Computed properties of AuSbPF (P3m1)

This crystal was modelled from AuSbAsCl (P3m1; itself made from ZnS by substitution) by replacing As by P, then replacing Cl by F.

PBE+D3(BJ): plane-wave DFT (VASP), gave the structure

Computing times, on virtual CPUs of a shared server
Method | k-points | One run
PBE+D3(BJ) (VASP) | 11×11×2 | 2.8 min on 1 CPU
One run is the wall time to compute the 8-atom cell from scratch, at fixed geometry with those k-points, plus any analysis of its bands, orbitals and charges, which differs between methods.

A machine-learned potential finds that this structure, once disturbed, distorts and gains at least 205 meV per atom. The density of states is a broadened average over interpolated bands, and can be 20% or more from the value at the Fermi level itself. The formation energy's elemental references include orthorhombic P.

data_AuSbPF
_symmetry_space_group_name_H-M 'P3m1'
_symmetry_Int_Tables_number 156
_cell_length_a 3.512
_cell_length_b 3.512
_cell_length_c 15.634
_cell_angle_alpha 90
_cell_angle_beta 90
_cell_angle_gamma 120
loop_
_atom_site_label
_atom_site_fract_x
_atom_site_fract_y
_atom_site_fract_z
F1 0.3333 0.6667 0.6851
F2 0.3333 0.6667 0.1426
P1 0 0 0.9235
P2 0.6667 0.3333 0.4263
Sb1 0.6667 0.3333 0.2619
Sb2 0.3333 0.6667 0.5267
Au1 0 0 0.7833
Au2 0.3333 0.6667 0.0007

Formation energy (eV/atom): PBE+D3(BJ) gives −0.261
Volume per atom (Å³): PBE+D3(BJ) gives 20.87
Density of states at E_F (states/eV per atom): PBE+D3(BJ) gives 0.31

It has no band gap in PBE+D3(BJ).